Relaxed structures: CoPt3

In CoPt3, one Pt atom in 24 was replaced by Mg or Ti. All runs used one cell of 32 atoms, in which the atoms and the lattice relaxed.

Mg substituting for Pt in CoPt3 (Pm-3m), 1 in 24, spin-polarized, relaxed in r2SCAN:
{"group": "P4/mmm", "cell": {"a": 7.75, "c": 7.723}, "sites": [["Co", "4j", 0.2545, 0.2545, 0], ["Co", "4k", 0.249, 0.249, 0.5], ["Mg", "1a", 0, 0, 0], ["Pt", "1b", 0, 0, 0.5], ["Pt", "1c", 0.5, 0.5, 0], ["Pt", "1d", 0.5, 0.5, 0.5], ["Pt", "2e", 0, 0.5, 0.5], ["Pt", "2f", 0, 0.5, 0], ["Pt", "8s", 0, 0.248, 0.2464], ["Pt", "8t", 0.249, 0.5, 0.2511]]}

Mg substituting for Pt in CoPt3 (Pm-3m), 1 in 24, spin-polarized, relaxed in PBEsol:
{"group": "P4/mmm", "cell": {"a": 7.661, "c": 7.659}, "sites": [["Co", "4j", 0.2546, 0.2546, 0], ["Co", "4k", 0.2488, 0.2488, 0.5], ["Mg", "1a", 0, 0, 0], ["Pt", "1b", 0, 0, 0.5], ["Pt", "1c", 0.5, 0.5, 0], ["Pt", "1d", 0.5, 0.5, 0.5], ["Pt", "2e", 0, 0.5, 0.5], ["Pt", "2f", 0, 0.5, 0], ["Pt", "8s", 0, 0.2485, 0.247], ["Pt", "8t", 0.249, 0.5, 0.2511]]}

Mg substituting for Pt in CoPt3 (Pm-3m), 1 in 24, spin-polarized, relaxed in HSE06:
{"group": "P4/mmm", "cell": {"a": 7.773, "c": 7.744}, "sites": [["Co", "4j", 0.2548, 0.2548, 0], ["Co", "4k", 0.2491, 0.2491, 0.5], ["Mg", "1a", 0, 0, 0], ["Pt", "1b", 0, 0, 0.5], ["Pt", "1c", 0.5, 0.5, 0], ["Pt", "1d", 0.5, 0.5, 0.5], ["Pt", "2e", 0, 0.5, 0.5], ["Pt", "2f", 0, 0.5, 0], ["Pt", "8s", 0, 0.2475, 0.2462], ["Pt", "8t", 0.2486, 0.5, 0.2513]]}

Mg substituting for Pt in CoPt3 (Pm-3m), 1 in 24, spin-polarized, relaxed in HSE12s:
{"group": "P4/mmm", "cell": {"a": 7.804, "c": 7.753}, "sites": [["Co", "4j", 0.2559, 0.2559, 0], ["Co", "4k", 0.2487, 0.2487, 0.5], ["Mg", "1a", 0, 0, 0], ["Pt", "1b", 0, 0, 0.5], ["Pt", "1c", 0.5, 0.5, 0], ["Pt", "1d", 0.5, 0.5, 0.5], ["Pt", "2e", 0, 0.5, 0.5], ["Pt", "2f", 0, 0.5, 0], ["Pt", "8s", 0, 0.2473, 0.2454], ["Pt", "8t", 0.2486, 0.5, 0.252]]}

Ti substituting for Pt in CoPt3 (Pm-3m), 1 in 24, spin-polarized, relaxed in r2SCAN:
{"group": "P4/mmm", "cell": {"a": 7.751, "c": 7.71}, "sites": [["Co", "4j", 0.254, 0.254, 0], ["Co", "4k", 0.2486, 0.2486, 0.5], ["Pt", "1b", 0, 0, 0.5], ["Pt", "1c", 0.5, 0.5, 0], ["Pt", "1d", 0.5, 0.5, 0.5], ["Pt", "2e", 0, 0.5, 0.5], ["Pt", "2f", 0, 0.5, 0], ["Pt", "8s", 0, 0.2471, 0.2422], ["Pt", "8t", 0.2488, 0.5, 0.2517], ["Ti", "1a", 0, 0, 0]]}

Ti substituting for Pt in CoPt3 (Pm-3m), 1 in 24, spin-polarized, relaxed in PBEsol:
{"group": "P4/mmm", "cell": {"a": 7.655, "c": 7.651}, "sites": [["Co", "4j", 0.2517, 0.2517, 0], ["Co", "4k", 0.2487, 0.2487, 0.5], ["Pt", "1b", 0, 0, 0.5], ["Pt", "1c", 0.5, 0.5, 0], ["Pt", "1d", 0.5, 0.5, 0.5], ["Pt", "2e", 0, 0.5, 0.5], ["Pt", "2f", 0, 0.5, 0], ["Pt", "8s", 0, 0.2471, 0.2438], ["Pt", "8t", 0.2486, 0.5, 0.2512], ["Ti", "1a", 0, 0, 0]]}

Ti substituting for Pt in CoPt3 (Pm-3m), 1 in 24, spin-polarized, relaxed in HSE06:
{"group": "P4/mmm", "cell": {"a": 7.792, "c": 7.706}, "sites": [["Co", "4j", 0.2568, 0.2568, 0], ["Co", "4k", 0.2484, 0.2484, 0.5], ["Pt", "1b", 0, 0, 0.5], ["Pt", "1c", 0.5, 0.5, 0], ["Pt", "1d", 0.5, 0.5, 0.5], ["Pt", "2e", 0, 0.5, 0.5], ["Pt", "2f", 0, 0.5, 0], ["Pt", "8s", 0, 0.2464, 0.2403], ["Pt", "8t", 0.2482, 0.5, 0.2521], ["Ti", "1a", 0, 0, 0]]}

Ti substituting for Pt in CoPt3 (Pm-3m), 1 in 24, spin-polarized, relaxed in HSE12s:
{"group": "P4/mmm", "cell": {"a": 7.836, "c": 7.686}, "sites": [["Co", "4j", 0.259, 0.259, 0], ["Co", "4k", 0.248, 0.248, 0.5], ["Pt", "1b", 0, 0, 0.5], ["Pt", "1c", 0.5, 0.5, 0], ["Pt", "1d", 0.5, 0.5, 0.5], ["Pt", "2e", 0, 0.5, 0.5], ["Pt", "2f", 0, 0.5, 0], ["Pt", "8s", 0, 0.2459, 0.2389], ["Pt", "8t", 0.2481, 0.5, 0.2527], ["Ti", "1a", 0, 0, 0]]}
